Crystal record: TiPd2In (P63/mmc)

The starting structure is a calculated one from the Open Quantum Materials Database.

We optimised the atoms and lattice with plane-wave r2SCAN in our DFT code, keeping the symmetry. We then ran the hybrid HSE06 (our DFT code) on the result. For comparison we relaxed it with PBEsol (our DFT code) and the machine-learned potential PET-MAD-S 1.6.

Computing times, on virtual CPUs of a shared Intel Xeon server
Method | k-points | One run
r2SCAN (our DFT code) | 9×9×4 | 2 min on 1 CPU
r2SCAN (VASP) | 9×9×4 | not given
PBEsol (our DFT code) | 9×9×4 | 76 s on 1 CPU
r2SCAN+SOC (our DFT code) | 9×9×4 | 4.2 min on 1 CPU
HSE06 (our DFT code) | 9×9×4 | 83 s on 8 CPUs
PET-MAD-S 1.6 | n/a | under 1 s on 1 CPU
One run is the wall time to compute the 8-atom cell from scratch, at fixed geometry with those k-points, plus any analysis of its bands, orbitals and charges, which differs between methods.

HSE06 tends to make a metal's bands too wide and its moments too large, so a GGA is often nearer to measurement. The density of states is a broadened average over interpolated bands, and can be 20% or more from the value at the Fermi level itself.

Property | r2SCAN | HSE06 | PBEsol | PET-MAD-S 1.6
Formation energy (eV/atom) | −0.564 | n/a | −0.536 | −0.536
Volume per atom (Å³) | 17.28 | n/a | 16.96 | 17.23
Bulk modulus (GPa) | n/a | n/a | 152 | 132
Density of states at E_F (states/eV per atom) | 0.37 | 0.29 | 0.39 | n/a
Shear modulus (GPa) | n/a | n/a | 45 | 41
Debye temperature from elasticity (K) | n/a | n/a | 290 | 277
Highest phonon at Γ (cm⁻¹) | n/a | n/a | 225 | 214

It has no band gap in r2SCAN. It has none in HSE06 either.

A sample of this composition has been made, with a cell that fits Fm-3m (quoted by Qin et al., 2021).

At 0 K, PBEsol finds no imaginary vibration at the zone centre.

The crystal is hexagonal (P63/mmc). Its primitive cell in extended XYZ format, in Å:
8
Lattice="4.3954 0 0 -2.1977 3.8066 0 0 0 8.264" pbc="T T T"
Ti 0 0 0
Ti 0 0 4.132
Pd 0 2.538 4.834
Pd 2.198 1.269 3.43
Pd 2.198 1.269 0.702
Pd 0 2.538 7.562
In 0 2.538 2.066
In 2.198 1.269 6.198